Relaxed structures: MgCdZnTe3

One point defect at a time was put into MgCdZnTe3: Zn-on-Mg antisite (site 2 of 2); Te vacancy (next to 4 Mg). The perfect cell has 48 atoms. Its lattice was held, and the atoms relaxed.

MgCdZnTe3 (P3m1), relaxed in r2SCAN:
{"group": "P3m1", "cell": {"a": 4.496, "c": 22.291}, "sites": [["Cd", "1a", 0, 0, 0.8341], ["Cd", "1c", "2/3", "1/3", 0.6597], ["Mg", "1a", 0, 0, 0.1744], ["Mg", "1c", "2/3", "1/3", 0.0046], ["Te", "1a", 0, 0, 0.3004], ["Te", "1a", 0, 0, 0.6121], ["Te", "1a", 0, 0, 0.961], ["Te", "1c", "2/3", "1/3", 0.1301], ["Te", "1c", "2/3", "1/3", 0.4568], ["Te", "1c", "2/3", "1/3", 0.7865], ["Zn", "1a", 0, 0, 0.4929], ["Zn", "1c", "2/3", "1/3", 0.3374]]}

MgCdZnTe3 (P3m1), relaxed in PBEsol:
{"group": "P3m1", "cell": {"a": 4.46, "c": 22.13}, "sites": [["Cd", "1a", 0, 0, 0.8331], ["Cd", "1c", "2/3", "1/3", 0.6595], ["Mg", "1a", 0, 0, 0.1751], ["Mg", "1c", "2/3", "1/3", 0.0041], ["Te", "1a", 0, 0, 0.3016], ["Te", "1a", 0, 0, 0.6124], ["Te", "1a", 0, 0, 0.9595], ["Te", "1c", "2/3", "1/3", 0.1299], ["Te", "1c", "2/3", "1/3", 0.4575], ["Te", "1c", "2/3", "1/3", 0.7859], ["Zn", "1a", 0, 0, 0.4932], ["Zn", "1c", "2/3", "1/3", 0.338]]}

A neutral Zn-on-Mg antisite (site 2 of 2) in MgCdZnTe3 (P3m1), 48-atom cell, relaxed in r2SCAN:
{"group": "P3m1", "cell": {"a": 8.993, "c": 22.291}, "sites": [["Cd", "1a", 0, 0, 0.1664], ["Cd", "1b", "1/3", "2/3", 0.3401], ["Cd", "3d", 0.3339, 0.1669, 0.3405], ["Cd", "3d", 0.5002, 0.0004, 0.1649], ["Mg", "1b", "1/3", "2/3", 0.9956], ["Mg", "3d", 0.0004, 0.5002, 0.8259], ["Mg", "3d", 0.3306, 0.1653, 0.9935], ["Te", "1a", 0, 0, 0.0393], ["Te", "1a", 0, 0, 0.3879], ["Te", "1a", 0, 0, 0.7042], ["Te", "1b", "1/3", "2/3", 0.2129], ["Te", "1b", "1/3", "2/3", 0.5437], ["Te", "1b", "1/3", "2/3", 0.8702], ["Te", "3d", 0.0002, 0.5001, 0.3884], ["Te", "3d", 0.0003, 0.5001, 0.7001], ["Te", "3d", 0.322, 0.161, 0.8674], ["Te", "3d", 0.3324, 0.1662, 0.5444], ["Te", "3d", 0.3341, 0.167, 0.2134], ["Te", "3d", 0.5009, 0.0017, 0.0377], ["Zn", "1a", 0, 0, 0.5072], ["Zn", "1a", 0, 0, 0.8246], ["Zn", "1b", "1/3", "2/3", 0.6631], ["Zn", "3d", 0.3321, 0.166, 0.6642], ["Zn", "3d", 0.5001, 0.0002, 0.5079]]}

A neutral Zn-on-Mg antisite (site 2 of 2) in MgCdZnTe3 (P3m1), 48-atom cell, relaxed in PBEsol:
{"group": "P3m1", "cell": {"a": 8.92, "c": 22.13}, "sites": [["Cd", "1a", 0, 0, 0.1675], ["Cd", "1b", "1/3", "2/3", 0.3401], ["Cd", "3d", 0.334, 0.167, 0.3406], ["Cd", "3d", 0.5002, 0.0004, 0.1657], ["Mg", "1b", "1/3", "2/3", 0.9963], ["Mg", "3d", 0.0002, 0.5001, 0.8254], ["Mg", "3d", 0.3302, 0.1651, 0.9937], ["Te", "1a", 0, 0, 0.0409], ["Te", "1a", 0, 0, 0.3876], ["Te", "1a", 0, 0, 0.7035], ["Te", "1b", "1/3", "2/3", 0.2133], ["Te", "1b", "1/3", "2/3", 0.5431], ["Te", "1b", "1/3", "2/3", 0.8706], ["Te", "3d", 0.0002, 0.5001, 0.699], ["Te", "3d", 0.0003, 0.5001, 0.3882], ["Te", "3d", 0.3204, 0.1602, 0.8672], ["Te", "3d", 0.3323, 0.1662, 0.5439], ["Te", "3d", 0.3342, 0.1671, 0.2139], ["Te", "3d", 0.5011, 0.0023, 0.039], ["Zn", "1a", 0, 0, 0.5068], ["Zn", "1a", 0, 0, 0.8238], ["Zn", "1b", "1/3", "2/3", 0.6626], ["Zn", "3d", 0.3318, 0.1659, 0.6637], ["Zn", "3d", 0.5001, 0.0002, 0.5077]]}

A neutral Te vacancy (next to 4 Mg) in MgCdZnTe3 (P3m1), 48-atom cell, relaxed in r2SCAN:
{"group": "P3m1", "cell": {"a": 8.993, "c": 22.291}, "sites": [["Cd", "1a", 0, 0, 0.3412], ["Cd", "1c", "2/3", "1/3", 0.1663], ["Cd", "3d", 0.0001, 0.5, 0.3386], ["Cd", "3d", 0.1641, 0.3283, 0.1612], ["Mg", "1a", 0, 0, 0.9719], ["Mg", "1c", "2/3", "1/3", 0.8281], ["Mg", "3d", 0.0001, 0.5, 0.9953], ["Mg", "3d", 0.1518, 0.3037, 0.8324], ["Te", "1a", 0, 0, 0.2133], ["Te", "1a", 0, 0, 0.5439], ["Te", "1c", "2/3", "1/3", 0.0392], ["Te", "1c", "2/3", "1/3", 0.388], ["Te", "1c", "2/3", "1/3", 0.702], ["Te", "3d", 0.0007, 0.5004, 0.546], ["Te", "3d", 0.0025, 0.5013, 0.8697], ["Te", "3d", 0.0038, 0.5019, 0.2109], ["Te", "3d", 0.1606, 0.3212, 0.0331], ["Te", "3d", 0.1645, 0.329, 0.7047], ["Te", "3d", 0.1674, 0.3347, 0.3882], ["Zn", "1a", 0, 0, 0.6633], ["Zn", "1c", "2/3", "1/3", 0.5085], ["Zn", "3d", 0.0007, 0.5004, 0.6666], ["Zn", "3d", 0.1673, 0.3346, 0.508]]}

A neutral Te vacancy (next to 4 Mg) in MgCdZnTe3 (P3m1), 48-atom cell, relaxed in PBEsol:
{"group": "P3m1", "cell": {"a": 8.92, "c": 22.13}, "sites": [["Cd", "1a", 0, 0, 0.3415], ["Cd", "1c", "2/3", "1/3", 0.1671], ["Cd", "3d", 0, 0.5, 0.3384], ["Cd", "3d", 0.1638, 0.3277, 0.1617], ["Mg", "1a", 0, 0, 0.9704], ["Mg", "1c", "2/3", "1/3", 0.8282], ["Mg", "3d", 0.0006, 0.5003, 0.9958], ["Mg", "3d", 0.1495, 0.2989, 0.8325], ["Te", "1a", 0, 0, 0.2139], ["Te", "1a", 0, 0, 0.5432], ["Te", "1c", "2/3", "1/3", 0.0404], ["Te", "1c", "2/3", "1/3", 0.3877], ["Te", "1c", "2/3", "1/3", 0.7015], ["Te", "3d", 0.0008, 0.5004, 0.5458], ["Te", "3d", 0.0042, 0.5021, 0.211], ["Te", "3d", 0.0042, 0.5021, 0.8696], ["Te", "3d", 0.1594, 0.3188, 0.0339], ["Te", "3d", 0.1643, 0.3285, 0.7042], ["Te", "3d", 0.1676, 0.3351, 0.3879], ["Zn", "1a", 0, 0, 0.6626], ["Zn", "1c", "2/3", "1/3", 0.5084], ["Zn", "3d", 0.0008, 0.5004, 0.6665], ["Zn", "3d", 0.1674, 0.3348, 0.5078]]}
